Relaxed structures: GeSi3

Biaxial strain was applied to GeSi3 in the (001) plane. Positive strain is tensile. The atoms and the rest of the lattice relaxed, so that the only stress is the imposed one.

GeSi3 (P-4m2), -1.5% biaxial strain in the (001) plane, relaxed in PBEsol (GPAW):
{"group": "P-4m2", "cell": {"a": 3.83, "c": 5.559}, "sites": [["Ge", "1a", 0, 0, 0], ["Si", "1c", 0.5, 0.5, 0.5], ["Si", "2g", 0, 0.5, 0.7445]]}

GeSi3 (P-4m2), -3% biaxial strain in the (001) plane, relaxed in PBEsol (GPAW):
{"group": "P-4m2", "cell": {"a": 3.772, "c": 5.624}, "sites": [["Ge", "1a", 0, 0, 0], ["Si", "1c", 0.5, 0.5, 0.5], ["Si", "2g", 0, 0.5, 0.7444]]}

GeSi3 (P-4m2), -4.5% biaxial strain in the (001) plane, relaxed in PBEsol (GPAW):
{"group": "P-4m2", "cell": {"a": 3.713, "c": 5.693}, "sites": [["Ge", "1a", 0, 0, 0], ["Si", "1c", 0.5, 0.5, 0.5], ["Si", "2g", 0, 0.5, 0.7444]]}

GeSi3 (P-4m2), -4.5% biaxial strain in the (001) plane, other dimensions held, relaxed in PBEsol (GPAW):
{"group": "P-4m2", "cell": {"a": 3.713, "c": 5.493}, "sites": [["Ge", "1a", 0, 0, 0], ["Si", "1c", 0.5, 0.5, 0.5], ["Si", "2g", 0, 0.5, 0.7444]]}
